Crystal record: Pd3Li3Sn2 (Pmmm)

Pd3Li3Sn2 was derived from Pd3Cd3Sn2 (Pmm2; itself made from Ag3Sn by substitution) by replacing Cd by Li.

VASP relaxed the cell in PBE, with PBE PAW potentials (Li_sv, Pd, Sn_d), a 520 eV cutoff, Gaussian smearing of 0.1 eV. A copy was also relaxed with the machine-learned potential PET-OMAD-S.

Computing times, on virtual CPUs of a shared server
Method | k-points | One run
PBE (VASP) | 9×6×7 | 3.7 min on 1 CPU
PET-OMAD-S | n/a | under 1 s on 1 CPU
One run is the wall time to compute the 8-atom cell from scratch, at fixed geometry with those k-points, plus any analysis of its bands, orbitals and charges, which differs between methods.

The cell's proportions changed by 69% as it relaxed. The density of states is a broadened average over interpolated bands, and can be 20% or more from the value at the Fermi level itself.

data_Pd3Li3Sn2
_symmetry_space_group_name_H-M 'Pmmm'
_symmetry_Int_Tables_number 47
_cell_length_a 3.84
_cell_length_b 4.183
_cell_length_c 7.933
_cell_angle_alpha 90
_cell_angle_beta 90
_cell_angle_gamma 90
loop_
_atom_site_label
_atom_site_fract_x
_atom_site_fract_y
_atom_site_fract_z
Pd1 0 0.5 0.5
Pd2 0 0 0.2401
Li1 0.5 0 0
Li2 0.5 0.5 0.2594
Sn1 0 0.5 0
Sn2 0.5 0 0.5

At 0 K, PET-OMAD-S finds no imaginary vibration in a supercell of 32 atoms.

Formation energy (eV/atom): PBE gives −0.553, PET-OMAD-S gives −0.565
Volume per atom (Å³): PBE gives 15.93, PET-OMAD-S gives 15.23
Bulk modulus (GPa): PET-OMAD-S gives 86
Density of states at E_F (states/eV per atom): PBE gives 0.40

It has no band gap in PBE, and the states at the Fermi level are mainly Pd d and Sn p.